Relaxed structures: SiGe3O8

A uniaxial stress strained SiGe3O8 along [100]. Positive strain is tensile. Indices refer to the conventional cell of the ordered crystal (C2). On the tetragonal axes of the simpler crystal in which Ge and Si aren't told apart, [100] is of the type <110>. The atoms and the rest of the lattice relaxed, so that the only stress is the imposed one.

SiGe3O8 (C2), +1% uniaxial strain along [100], relaxed in PBEsol:
{"group": "C2", "cell": {"a": 7.137, "b": 7.043, "c": 7.083, "beta": 90.06}, "sites": [["Ge", "2a", 0, 0.3177, 0], ["Ge", "4c", 0.183, 0.9991, 0.7456], ["O", "4c", 0.0311, 0.19, 0.7899], ["O", "4c", 0.0417, 0.8049, 0.6888], ["O", "4c", 0.1791, 0.5445, 0.4523], ["O", "4c", 0.1959, 0.4629, 0.042], ["Si", "2b", 0, 0.6797, 0.5]]}

SiGe3O8 (C2), +2% uniaxial strain along [100], relaxed in PBEsol:
{"group": "C2", "cell": {"a": 7.208, "b": 7.029, "c": 7.074, "beta": 90.08}, "sites": [["Ge", "2a", 0, 0.3175, 0], ["Ge", "4c", 0.1847, 0.9991, 0.7458], ["O", "4c", 0.0331, 0.1896, 0.7901], ["O", "4c", 0.0437, 0.8054, 0.6884], ["O", "4c", 0.1773, 0.5448, 0.4512], ["O", "4c", 0.1945, 0.4623, 0.0422], ["Si", "2b", 0, 0.6801, 0.5]]}

SiGe3O8 (C2), +3% uniaxial strain along [100], relaxed in PBEsol:
{"group": "C2", "cell": {"a": 7.278, "b": 7.015, "c": 7.066, "beta": 90.09}, "sites": [["Ge", "2a", 0, 0.3174, 0], ["Ge", "4c", 0.1863, 0.9992, 0.7459], ["O", "4c", 0.0352, 0.1891, 0.7903], ["O", "4c", 0.0458, 0.806, 0.6881], ["O", "4c", 0.1755, 0.5451, 0.4501], ["O", "4c", 0.1931, 0.4617, 0.0425], ["Si", "2b", 0, 0.6804, 0.5]]}

SiGe3O8 (C2), +3% uniaxial strain along [100], other dimensions held, relaxed in PBEsol:
{"group": "C2", "cell": {"a": 7.278, "b": 7.058, "c": 7.091, "beta": 90.05}, "sites": [["Ge", "2a", 0, 0.3156, 0], ["Ge", "4c", 0.1873, 0.9992, 0.746], ["O", "4c", 0.0362, 0.1877, 0.7915], ["O", "4c", 0.0471, 0.8073, 0.6869], ["O", "4c", 0.1748, 0.5474, 0.4489], ["O", "4c", 0.1925, 0.4596, 0.0434], ["Si", "2b", 0, 0.6823, 0.5]]}
